Relaxed structures: Y4Au3Al

One point defect at a time was put into Y4Au3Al: Al vacancy; Y vacancy (next to 4 Al and 3 Au); Au-on-Y antisite (next to 4 Al and 3 Au). The perfect cell has 32 atoms. Its lattice was held, and the atoms relaxed.

A neutral Al vacancy in Y4Au3Al (Pmm2), 32-atom cell, relaxed in r2SCAN:
{"group": "Fmm2", "cell": {"a": 9.145, "b": 15.077, "c": 22.345}, "sites": [["Al", "4a", 0, 0, 0.8392], ["Al", "8c", 0, 0.2406, 0.8404], ["Au", "8b", 0.25, 0.25, 0.2642], ["Au", "8c", 0, 0.1258, 0.5949], ["Au", "8c", 0, 0.126, 0.0957], ["Au", "8d", 0.2441, 0, 0.7609], ["Au", "16e", 0.2495, 0.1246, 0.0078], ["Y", "4a", 0, 0, 0.489], ["Y", "4a", 0, 0, 0.9819], ["Y", "8b", 0.25, 0.25, 0.1214], ["Y", "8c", 0, 0.1228, 0.2311], ["Y", "8c", 0, 0.1278, 0.7273], ["Y", "8c", 0, 0.2488, 0.4824], ["Y", "8d", 0.2461, 0, 0.1201], ["Y", "16e", 0.2384, 0.1219, 0.372]]}

A neutral Al vacancy in Y4Au3Al (Pmm2), 32-atom cell, relaxed in PBEsol:
{"group": "Fmm2", "cell": {"a": 9.112, "b": 14.778, "c": 22.131}, "sites": [["Al", "4a", 0, 0, 0.8393], ["Al", "8c", 0, 0.2381, 0.8405], ["Au", "8b", 0.25, 0.25, 0.2644], ["Au", "8c", 0, 0.1258, 0.5938], ["Au", "8c", 0, 0.1263, 0.0951], ["Au", "8d", 0.2446, 0, 0.761], ["Au", "16e", 0.2494, 0.1246, 0.0086], ["Y", "4a", 0, 0, 0.4876], ["Y", "4a", 0, 0, 0.9814], ["Y", "8b", 0.25, 0.25, 0.122], ["Y", "8c", 0, 0.1229, 0.2311], ["Y", "8c", 0, 0.1269, 0.7263], ["Y", "8c", 0, 0.2492, 0.4819], ["Y", "8d", 0.246, 0, 0.1204], ["Y", "16e", 0.2363, 0.1215, 0.3726]]}

A neutral Y vacancy (next to 4 Al and 3 Au) in Y4Au3Al (Pmm2), 32-atom cell, relaxed in r2SCAN:
{"group": "Fmm2", "cell": {"a": 9.145, "b": 15.077, "c": 22.345}, "sites": [["Al", "16e", 0.2243, 0.1003, 0.4657], ["Au", "4a", 0, 0, 0.1326], ["Au", "4a", 0, 0, 0.639], ["Au", "8b", 0.25, 0.25, 0.2223], ["Au", "8c", 0, 0.1215, 0.8875], ["Au", "8c", 0, 0.1219, 0.3889], ["Au", "8c", 0, 0.2491, 0.1322], ["Au", "8d", 0.2459, 0, 0.2167], ["Y", "4a", 0, 0, 0.9985], ["Y", "8b", 0.25, 0.25, 0.3584], ["Y", "8c", 0, 0.1264, 0.7446], ["Y", "8c", 0, 0.1273, 0.246], ["Y", "8c", 0, 0.2412, 0.9959], ["Y", "8d", 0.25, 0, 0.8481], ["Y", "16e", 0.2486, 0.1266, 0.6075]]}

A neutral Y vacancy (next to 4 Al and 3 Au) in Y4Au3Al (Pmm2), 32-atom cell, relaxed in PBEsol:
{"group": "Fmm2", "cell": {"a": 9.112, "b": 14.778, "c": 22.131}, "sites": [["Al", "16e", 0.2239, 0.099, 0.4658], ["Au", "4a", 0, 0, 0.1335], ["Au", "4a", 0, 0, 0.6376], ["Au", "8b", 0.25, 0.25, 0.2217], ["Au", "8c", 0, 0.1204, 0.389], ["Au", "8c", 0, 0.1212, 0.8878], ["Au", "8c", 0, 0.2479, 0.1333], ["Au", "8d", 0.2464, 0, 0.2157], ["Y", "4a", 0, 0, 0.9998], ["Y", "8b", 0.25, 0.25, 0.3586], ["Y", "8c", 0, 0.1259, 0.7446], ["Y", "8c", 0, 0.127, 0.2467], ["Y", "8c", 0, 0.2414, 0.996], ["Y", "8d", 0.2486, 0, 0.8473], ["Y", "16e", 0.2469, 0.1263, 0.607]]}

A neutral Au-on-Y antisite (next to 4 Al and 3 Au) in Y4Au3Al (Pmm2), 32-atom cell, relaxed in r2SCAN:
{"group": "Fmm2", "cell": {"a": 9.145, "b": 15.077, "c": 22.345}, "sites": [["Al", "16e", 0.222, 0.1009, 0.4661], ["Au", "4a", 0, 0, 0.1317], ["Au", "4a", 0, 0, 0.5124], ["Au", "4a", 0, 0, 0.6393], ["Au", "8b", 0.25, 0.25, 0.2222], ["Au", "8c", 0, 0.1207, 0.3871], ["Au", "8c", 0, 0.1208, 0.8863], ["Au", "8c", 0, 0.2451, 0.1325], ["Au", "8d", 0.246, 0, 0.2162], ["Y", "4a", 0, 0, 0.9993], ["Y", "8b", 0.25, 0.25, 0.3583], ["Y", "8c", 0, 0.1261, 0.7443], ["Y", "8c", 0, 0.1264, 0.2457], ["Y", "8c", 0, 0.2402, 0.9964], ["Y", "8d", 0.2498, 0, 0.848], ["Y", "16e", 0.2417, 0.1259, 0.6057]]}

A neutral Au-on-Y antisite (next to 4 Al and 3 Au) in Y4Au3Al (Pmm2), 32-atom cell, relaxed in PBEsol:
{"group": "Fmm2", "cell": {"a": 9.112, "b": 14.778, "c": 22.131}, "sites": [["Al", "16e", 0.2252, 0.1004, 0.4656], ["Au", "4a", 0, 0, 0.1331], ["Au", "4a", 0, 0, 0.5125], ["Au", "4a", 0, 0, 0.6395], ["Au", "8b", 0.25, 0.25, 0.2213], ["Au", "8c", 0, 0.118, 0.3877], ["Au", "8c", 0, 0.1208, 0.8871], ["Au", "8c", 0, 0.2438, 0.1331], ["Au", "8d", 0.2465, 0, 0.2155], ["Y", "4a", 0, 0, 0.0017], ["Y", "8b", 0.25, 0.25, 0.3581], ["Y", "8c", 0, 0.1262, 0.2465], ["Y", "8c", 0, 0.1262, 0.7445], ["Y", "8c", 0, 0.2422, 0.9963], ["Y", "8d", 0.2474, 0, 0.8469], ["Y", "16e", 0.2406, 0.1258, 0.6052]]}
